NbSeTe (P-6m2)

This crystal was modelled from WSeTe (P-6m2; itself made from WSe2 by substitution) by replacing W by Nb.

Our DFT code relaxed the cell in PBE+D3(BJ), with our DFT code's soft PAW datasets, plane waves to 420 eV, Gaussian smearing of 0.1 eV.

Computing times, on virtual CPUs of a shared Intel Xeon (Granite Rapids) server
Method | k-points | One run
PBE+D3(BJ) (our DFT code) | 12×12×3 | 83 s on 1 CPU
One run is the wall time to compute the 6-atom cell from scratch, at fixed geometry with those k-points, plus any analysis of its bands, orbitals and charges, which differs between methods.

The density of states is a broadened average over interpolated bands, and can be 20% or more from the value at the Fermi level itself.

The crystal is hexagonal (P-6m2). Its primitive cell in fractional coordinates:
a, b, c = 3.498, 3.498, 13.146 Å; α, β, γ = 90°, 90°, 120°
Se 0 0 0.6256
Se 0 0 0.3744
Te 0.3333 0.6667 0.1454
Te 0.3333 0.6667 0.8546
Nb 0.3333 0.6667 0.5
Nb 0 0 0

Property | PBE+D3(BJ)
Formation energy (eV/atom) | −0.625
Volume per atom (Å³) | 23.22
Bulk modulus (GPa) | 47
Density of states at E_F (states/eV per atom) | 1.07
Shear modulus (GPa) | 15
Highest phonon at Γ (cm⁻¹) | 289

It has no band gap in PBE+D3(BJ), and the states at the Fermi level are mainly Nb d and Te p. Local-orbital vdW-DF2 in the program SIESTA disagrees on the volume per atom, giving 28.76 Å³.

A sample of this composition has been made, with a cell that fits P-3m1 (Yan et al., 2019).

At 0 K, PBE+D3(BJ) finds no imaginary vibration at the zone centre.